Relaxed structures: MoS2

Shear strain was applied to MoS2 between [0001] and [11-20]. The strain is the decrease of the right angle between them, in hundredths of a radian. Only the atoms relaxed in the strained cells.

MoS2 (R3m), +0.75% shear strain between [0001] and [11-20], relaxed in PBE+D3(BJ):
3
Lattice="-0.0059 -1.5766 -2.7307 -0.0118 -3.1531 0 -5.9912 1.5541 0.9102" pbc="T T T"
S -1.579 -3.148 -1.821
S -4.443 -1.604 -0.91
Mo -0.005 0 0

MoS2 (R3m), +1.5% shear strain between [0001] and [11-20], relaxed in PBE+D3(BJ):
3
Lattice="-0.0118 -1.5766 -2.7307 -0.0236 -3.1531 0 -5.9853 1.5316 0.9102" pbc="T T T"
S -1.591 -3.143 -1.821
S -4.449 -1.632 -0.91
Mo -0.004 0 0

MoS2 (R3m), +2.25% shear strain between [0001] and [11-20], relaxed in PBE+D3(BJ):
3
Lattice="-0.0177 -1.5766 -2.7307 -0.0355 -3.1531 0 -5.9794 1.5091 0.9102" pbc="T T T"
S -1.602 -3.138 -1.821
S -4.455 -1.659 -0.91
Mo -0.004 0 0
